Trigonal LiIn2NbO6 from first principles

This crystal was derived from LiSc2NbO6 (R3) by replacing Sc by In.

How was it computed?
We optimised the atoms and lattice with plane-wave r2SCAN in our DFT code, keeping the symmetry. We then ran the hybrid HSE06 (our DFT code) on the result. For comparison we relaxed it with PBEsol (our DFT code) and the machine-learned potential SevenNet-0+D3(BJ).

Computing times, on virtual CPUs of a shared AMD EPYC server
Method | k-points | One run
r2SCAN (our DFT code) | 6×6×6 | 62 s on 1 CPU
PBEsol (our DFT code) | 6×6×6 | 37 s on 1 CPU
r2SCAN+D3(BJ)-ATM (our DFT code) | 6×6×6 | 36 s on 1 CPU
mTASK (VASP) | 6×6×6 | not given
HSE06 (our DFT code) | 3×3×3 | 50 s on 1 CPU
DD-r2SCANH (our DFT code) | 3×3×3 | 52 s on 1 CPU
HSE06+BSE (VASP) | 5×5×5 | not given
SevenNet-0+D3(BJ) | n/a | under 1 s on 1 CPU
One run is the wall time to compute the 10-atom cell from scratch, at fixed geometry with those k-points, plus any analysis of its bands, orbitals and charges, which differs between methods. One run of DD-r2SCANH (our DFT code) leaves out the run for its permittivity. The time of a method with +BSE in its name includes its semilocal bands and screening, but not the run whose gap it borrows.

Where are the atoms?
The crystal is trigonal, R3 (No. 146, hexagonal axes), with a = 5.361 Å, c = 14.623 Å. Its sites are Li 3a (0, 0, 0.9953); O 9b (0.0222, 0.3356, 0.1364), 9b (0.0443, 0.6619, 0.2924); In 3a (0, 0, 0.2383), 3a (0, 0, 0.7332); Nb 3a (0, 0, 0.5267). Li has 3 O at 1.98 Å; Nb has 6 O at 1.91 to 2.11 Å; In has 6 O at 2.10 to 2.29 Å.

What does the calculation predict?
Property | r2SCAN | HSE06 | PBEsol | SevenNet-0+D3(BJ)
Band gap (eV) | 3.51 | 4.47 | 2.86 | n/a
Formation energy (eV/atom) | −2.241 | n/a | −2.053 | −2.047
Volume per atom (Å³) | 12.13 | n/a | 12.08 | 12.19
Mean static permittivity | 16.1 | n/a | 17.4 | n/a
Bulk modulus (GPa) | n/a | n/a | 89 | 84
Harmonic-mean electron mass (m_e) | 0.486 | n/a | 0.456 | n/a
Harmonic-mean hole mass (m_e) | 2.17 | n/a | 2.15 | n/a

In r2SCAN the gap is indirect; the valence edge is mainly O p. mTASK in the program VASP disagrees on the harmonic-mean electron mass, giving 1.663 m_e. Excitons were added by the Bethe-Salpeter equation (HSE06+BSE, in VASP), on PBEsol bands moved rigidly to the gap of HSE06. The equation's k-mesh and limited bands can put its refractive index 5% off, or 10% near the absorption edge. HSE06's gap is often 1 to 3 eV too narrow in a wide-gap crystal, and about 1 eV in a thin film, which puts the excitons too low by as much, and an index up to 15% too high. In HSE06+BSE, the mean refractive index at 589 nm is 2.24.

What is known of its stability?
At 0 K, r2SCAN finds no imaginary vibration at the zone centre.